Relaxed structures: TiNbRu2Co2

Biaxial strain was applied to TiNbRu2Co2 in the (010) plane. Positive strain is tensile. Indices refer to the conventional cell of the ordered crystal (Imm2). On the cubic axes of the simpler crystal in which Co and Ru aren't told apart, (010) is of the type {110}. The atoms and the rest of the lattice relaxed, so that the only stress is the imposed one.

TiNbRu2Co2 (Imm2), unstable to distortion according to a learned potential, relaxed in PBEsol:
{"group": "Imm2", "cell": {"a": 4.752, "b": 4.955, "c": 6.887}, "sites": [["Co", "4c", 0.2488, 0.5, 0.8792], ["Nb", "2a", 0, 0, 0.9981], ["Ru", "4d", 0, 0.25, 0.6252], ["Ti", "2b", 0, 0.5, 0.2432]]}

TiNbRu2Co2 (Imm2), unstable to distortion according to a learned potential, relaxed in HSE06:
{"group": "Imm2", "cell": {"a": 4.722, "b": 4.941, "c": 6.951}, "sites": [["Co", "4c", 0.2485, 0.5, 0.884], ["Nb", "2a", 0, 0, 0.9949], ["Ru", "4d", 0, 0.2524, 0.6259], ["Ti", "2b", 0, 0.5, 0.2355]]}

TiNbRu2Co2 (Imm2), unstable to distortion according to a learned potential, relaxed in HSE12s:
{"group": "Imm2", "cell": {"a": 4.652, "b": 4.944, "c": 7.098}, "sites": [["Co", "4c", 0.2497, 0.5, 0.8871], ["Nb", "2a", 0, 0, 0.9972], ["Ru", "4d", 0, 0.2563, 0.6275], ["Ti", "2b", 0, 0.5, 0.2237]]}

TiNbRu2Co2 (Imm2), +0.75% biaxial strain in the (010) plane, relaxed in r2SCAN:
{"group": "Imm2", "cell": {"a": 4.808, "b": 4.946, "c": 6.974}, "sites": [["Co", "4c", 0.249, 0.5, 0.8793], ["Nb", "2a", 0, 0, 0.9977], ["Ru", "4d", 0, 0.25, 0.625], ["Ti", "2b", 0, 0.5, 0.2435]]}

TiNbRu2Co2 (Imm2), +0.75% biaxial strain in the (010) plane, relaxed in PBEsol:
{"group": "Imm2", "cell": {"a": 4.787, "b": 4.922, "c": 6.939}, "sites": [["Co", "4c", 0.249, 0.5, 0.879], ["Nb", "2a", 0, 0, 0.9976], ["Ru", "4d", 0, 0.25, 0.6251], ["Ti", "2b", 0, 0.5, 0.2441]]}

TiNbRu2Co2 (Imm2), +0.75% biaxial strain in the (010) plane, relaxed in HSE06:
{"group": "Imm2", "cell": {"a": 4.758, "b": 4.902, "c": 7.002}, "sites": [["Co", "4c", 0.2494, 0.5, 0.8829], ["Nb", "2a", 0, 0, 0.9947], ["Ru", "4d", 0, 0.2519, 0.626], ["Ti", "2b", 0, 0.5, 0.2375]]}

TiNbRu2Co2 (Imm2), +0.75% biaxial strain in the (010) plane, relaxed in HSE12s:
{"group": "Imm2", "cell": {"a": 4.688, "b": 4.898, "c": 7.151}, "sites": [["Co", "4c", 0.2498, 0.5, 0.114], ["Nb", "2a", 0, 0, 0.0031], ["Ru", "4d", 0, 0.2555, 0.3726], ["Ti", "2b", 0, 0.5, 0.7736]]}

TiNbRu2Co2 (Imm2), +1.5% biaxial strain in the (010) plane, relaxed in r2SCAN:
{"group": "Imm2", "cell": {"a": 4.844, "b": 4.914, "c": 7.026}, "sites": [["Co", "4c", 0.2493, 0.5, 0.121], ["Nb", "2a", 0, 0, 0.0026], ["Ru", "4d", 0, 0.2499, 0.375], ["Ti", "2b", 0, 0.5, 0.7555]]}

TiNbRu2Co2 (Imm2), +1.5% biaxial strain in the (010) plane, relaxed in PBEsol:
{"group": "Imm2", "cell": {"a": 4.823, "b": 4.892, "c": 6.99}, "sites": [["Co", "4c", 0.2492, 0.5, 0.1213], ["Nb", "2a", 0, 0, 0.0026], ["Ru", "4d", 0, 0.2498, 0.375], ["Ti", "2b", 0, 0.5, 0.7548]]}

TiNbRu2Co2 (Imm2), +1.5% biaxial strain in the (010) plane, relaxed in HSE06:
{"group": "Imm2", "cell": {"a": 4.794, "b": 4.86, "c": 7.054}, "sites": [["Co", "4c", 0.2495, 0, 0.6187], ["Nb", "2a", 0, 0, 0.0051], ["Ru", "4d", 0, 0.2511, 0.3738], ["Ti", "2b", 0, 0.5, 0.7598]]}

TiNbRu2Co2 (Imm2), +1.5% biaxial strain in the (010) plane, relaxed in HSE12s:
{"group": "Imm2", "cell": {"a": 4.723, "b": 4.824, "c": 7.204}, "sites": [["Co", "4c", 0.2493, 0, 0.6204], ["Nb", "2a", 0, 0, 0.9999], ["Ru", "4d", 0, 0.2513, 0.3735], ["Ti", "2b", 0, 0.5, 0.7623]]}

TiNbRu2Co2 (Imm2), +2.25% biaxial strain in the (010) plane, relaxed in r2SCAN:
{"group": "Imm2", "cell": {"a": 4.88, "b": 4.883, "c": 7.078}, "sites": [["Co", "4c", 0.2497, 0.5, 0.1214], ["Nb", "2a", 0, 0, 0.0028], ["Ru", "4d", 0, 0.2498, 0.375], ["Ti", "2b", 0, 0.5, 0.7543]]}

TiNbRu2Co2 (Imm2), +2.25% biaxial strain in the (010) plane, relaxed in PBEsol:
{"group": "Imm2", "cell": {"a": 4.858, "b": 4.862, "c": 7.042}, "sites": [["Co", "4c", 0.2495, 0.5, 0.1217], ["Nb", "2a", 0, 0, 0.0028], ["Ru", "4d", 0, 0.2497, 0.375], ["Ti", "2b", 0, 0.5, 0.7538]]}

TiNbRu2Co2 (Imm2), +2.25% biaxial strain in the (010) plane, relaxed in HSE06:
{"group": "Imm2", "cell": {"a": 4.819, "b": 4.829, "c": 7.106}, "sites": [["Co", "4d", 0, 0.2486, 0.3797], ["Nb", "2a", 0, 0, 0.9952], ["Ru", "4c", 0.2496, 0.5, 0.1262], ["Ti", "2b", 0, 0.5, 0.743]]}

TiNbRu2Co2 (Imm2), +2.25% biaxial strain in the (010) plane, relaxed in HSE12s:
{"group": "Imm2", "cell": {"a": 4.758, "b": 4.77, "c": 7.257}, "sites": [["Co", "4c", 0.2486, 0, 0.624], ["Nb", "2a", 0, 0, 0.9985], ["Ru", "4d", 0, 0.249, 0.3739], ["Ti", "2b", 0, 0.5, 0.7557]]}

TiNbRu2Co2 (Imm2), +2.25% biaxial strain in the (010) plane, other dimensions held, relaxed in r2SCAN:
{"group": "Imm2", "cell": {"a": 4.88, "b": 4.979, "c": 7.078}, "sites": [["Co", "4c", 0.2483, 0.5, 0.8809], ["Nb", "2a", 0, 0, 0.996], ["Ru", "4d", 0, 0.2507, 0.6249], ["Ti", "2b", 0, 0.5, 0.2426]]}

TiNbRu2Co2 (Imm2), +2.25% biaxial strain in the (010) plane, other dimensions held, relaxed in PBEsol:
{"group": "Imm2", "cell": {"a": 4.858, "b": 4.955, "c": 7.042}, "sites": [["Co", "4c", 0.2484, 0.5, 0.8802], ["Nb", "2a", 0, 0, 0.9961], ["Ru", "4d", 0, 0.2504, 0.625], ["Ti", "2b", 0, 0.5, 0.2436]]}

TiNbRu2Co2 (Imm2), +2.25% biaxial strain in the (010) plane, other dimensions held, relaxed in HSE06:
{"group": "Imm2", "cell": {"a": 4.829, "b": 4.94, "c": 7.106}, "sites": [["Co", "4c", 0.2487, 0.5, 0.1121], ["Nb", "2a", 0, 0, 0.0098], ["Ru", "4d", 0, 0.2547, 0.3733], ["Ti", "2b", 0, 0.5, 0.7693]]}

TiNbRu2Co2 (Imm2), +2.25% biaxial strain in the (010) plane, other dimensions held, relaxed in HSE12s:
{"group": "Imm2", "cell": {"a": 4.758, "b": 4.942, "c": 7.257}, "sites": [["Co", "4c", 0.2488, 0.5, 0.1095], ["Nb", "2a", 0, 0, 0.006], ["Ru", "4d", 0, 0.2587, 0.3718], ["Ti", "2b", 0, 0.5, 0.7815]]}
